Relaxed structures: TiVSi2

Films of TiVSi2 with (100) faces were cut to different thicknesses. Each has the bulk's composition, and bare surfaces. Indices refer to the conventional cell of the ordered crystal (Immm). The in-plane lattice was held at the bulk's, and all atoms relaxed.

The (100) surface of TiVSi2 (Immm), 3.4 Å film, relaxed in PBEsol (Quantum ESPRESSO):
8
Lattice="7.4273 0 0 0 4.2303 0 0 0 14.7069" pbc="T T F"
Ti 0 2.33 6.354
Si 1.924 0.215 6.559
Si 5.503 0.215 6.559
V 3.714 2.33 6.583
V 0 0.215 8.124
Si 1.789 2.33 8.148
Si 5.638 2.33 8.148
Ti 3.714 0.215 8.353

The (100) surface of TiVSi2 (Immm), 5.1 Å film, relaxed in PBEsol (Quantum ESPRESSO):
12
Lattice="7.4273 0 0 0 4.2303 0 0 0 16.4139" pbc="T T F"
Si 1.851 0.215 6.451
Si 5.576 0.215 6.451
Ti 0 2.33 6.472
V 3.714 2.33 6.6
V 0 0.215 8.207
Ti 3.714 0.215 8.207
Si 1.851 2.33 8.207
Si 5.576 2.33 8.207
V 3.714 2.33 9.814
Ti 0 2.33 9.942
Si 1.851 0.215 9.962
Si 5.576 0.215 9.962

The (100) surface of TiVSi2 (Immm), 6.8 Å film, relaxed in PBEsol (Quantum ESPRESSO):
16
Lattice="7.4273 0 0 0 4.2303 0 0 0 18.1208" pbc="T T F"
Si 1.868 0.215 6.47
Si 5.559 0.215 6.47
Ti 0 2.33 6.452
V 3.714 2.33 6.574
Si 1.878 2.33 8.144
Si 5.549 2.33 8.144
V 0 0.215 8.242
Ti 3.714 0.215 8.279
Ti 0 2.33 9.842
V 3.714 2.33 9.879
Si 1.836 0.215 9.977
Si 5.592 0.215 9.977
V 0 0.215 11.547
Ti 3.714 0.215 11.668
Si 1.845 2.33 11.651
Si 5.582 2.33 11.651
